Relaxed structures: Pb4Al2TaNbO12

One point defect at a time was put into Pb4Al2TaNbO12: O vacancy (next to 1 Al and 1 Nb); Al interstitial. The perfect cell has 40 atoms. Its lattice was held, and the atoms relaxed.

Pb4Al2TaNbO12 (I4/mmm), relaxed in PBE:
{"group": "I4/mmm", "cell": {"a": 5.636, "c": 15.801}, "sites": [["Al", "4e", 0, 0, 0.2498], ["Nb", "2b", 0, 0, 0.5], ["O", "4e", 0, 0, 0.1265], ["O", "4e", 0, 0, 0.3736], ["O", "8f", 0.25, 0.25, 0.25], ["O", "8h", 0.25, 0.25, 0], ["Pb", "8g", 0, 0.5, 0.1417], ["Ta", "2a", 0, 0, 0]]}

A neutral O vacancy (next to 1 Al and 1 Nb) in Pb4Al2TaNbO12 (I4/mmm), 40-atom cell, spin-polarized, relaxed in PBE:
39
Lattice="0 -7.9711 0 7.9711 0 0 0 -3.9855 7.9007" pbc="T T T"
Al 3.986 -7.971 0.015
O 0 -6.016 0.013
Al 0 -3.986 0.034
O 0 -1.955 0.013
Al 3.986 -3.986 0.051
Pb 1.863 -6.064 1.751
Pb 6.108 -6.064 1.751
Pb 1.863 -1.907 1.751
Pb 6.108 -1.907 1.751
O 3.986 -7.971 1.938
O 0 -3.986 1.929
O 3.986 -3.986 1.959
O 1.974 -7.971 3.923
Ta 3.986 -7.971 3.917
O 5.997 -7.971 3.923
O 0 -6.002 3.893
Ta 0 -3.986 3.945
O 1.989 -3.986 3.94
Nb 3.986 -3.986 3.873
O 5.982 -3.986 3.94
O 0 -1.969 3.893
O 3.986 -9.956 3.98
O 3.986 -5.986 3.98
Nb 0 -7.971 4.138
O 3.986 -7.971 5.946
O 0 -3.986 5.895
O 0 -7.971 6.014
O 3.986 -3.986 5.972
Pb 2.123 -9.968 6.205
Pb 5.848 -9.968 6.205
Pb 2.123 -5.974 6.205
Pb 5.848 -5.974 6.205
Al 0 -3.986 7.724
O 3.986 -9.972 7.87
O 1.991 -7.971 7.884
O 5.98 -7.971 7.884
O 3.986 -5.97 7.87
O 1.967 -3.986 7.891
O 6.004 -3.986 7.891

A neutral Al interstitial in Pb4Al2TaNbO12 (I4/mmm), 40-atom cell, spin-polarized, relaxed in PBE:
41
Lattice="0 -7.9711 0 7.9711 0 0 0 -3.9855 7.9007" pbc="T T T"
O 3.937 -6.033 0.011
O 7.922 -2.002 0.005
Al 7.922 -6.042 1.789
O 3.937 -3.553 1.813
Pb 2.014 -1.928 1.78
Pb 5.86 -1.928 1.78
O 3.937 -8.005 1.946
O 7.922 -7.866 1.871
O 7.922 -4.176 1.863
Pb 2.519 -5.859 1.982
Pb 5.355 -5.859 1.982
O 7.922 -6.007 3.696
O 7.922 -2.017 3.788
O 1.95 -8.023 3.928
O 5.924 -8.023 3.928
O 1.936 -3.998 3.861
O 5.938 -3.998 3.861
Nb 7.922 -8.038 4.037
Nb 3.937 -4.002 3.968
Ta 7.922 -3.958 3.98
O 3.937 -2.033 3.953
Ta 3.937 -8.064 4.099
O 3.937 -6.101 4.371
O 7.922 -7.985 5.933
O 7.922 -4.04 5.893
O 3.937 -3.907 5.915
O 3.937 -8.169 6.026
Pb 1.988 -5.938 6.161
Pb 5.886 -5.938 6.161
Pb 1.983 -9.964 6.33
Pb 5.891 -9.964 6.33
O 3.937 -5.922 7.678
O 1.951 -7.936 7.842
O 5.923 -7.936 7.842
O 1.951 -4.061 7.805
O 5.923 -4.061 7.805
O 7.922 -10.013 7.866
Al 7.922 -7.857 7.88
Al 3.937 -7.803 7.861
Al 7.922 -4.103 7.857
Al 3.937 -4.026 7.851
